Relaxed structures: Zr2N

Films of Zr2N with (001) faces were cut to different thicknesses. Each has the bulk's composition, and bare surfaces. The in-plane lattice was held at the bulk's, and all atoms relaxed.

The (001) surface of Zr2N (P42/mnm), 6.6 Å film, relaxed in PBEsol (Quantum ESPRESSO):
12
Lattice="5.3676 0 0 0 5.3676 0 0 0 17.9134" pbc="T T F"
N 0 0 6.61
Zr 1.442 1.442 6.611
Zr 3.926 3.926 6.611
N 2.684 2.684 7.992
Zr 4.252 1.116 8.188
Zr 1.116 4.252 8.188
Zr 1.568 1.568 9.725
Zr 3.8 3.8 9.725
N 0 0 9.921
Zr 4.126 1.242 11.303
N 2.684 2.684 11.303
Zr 1.242 4.126 11.303
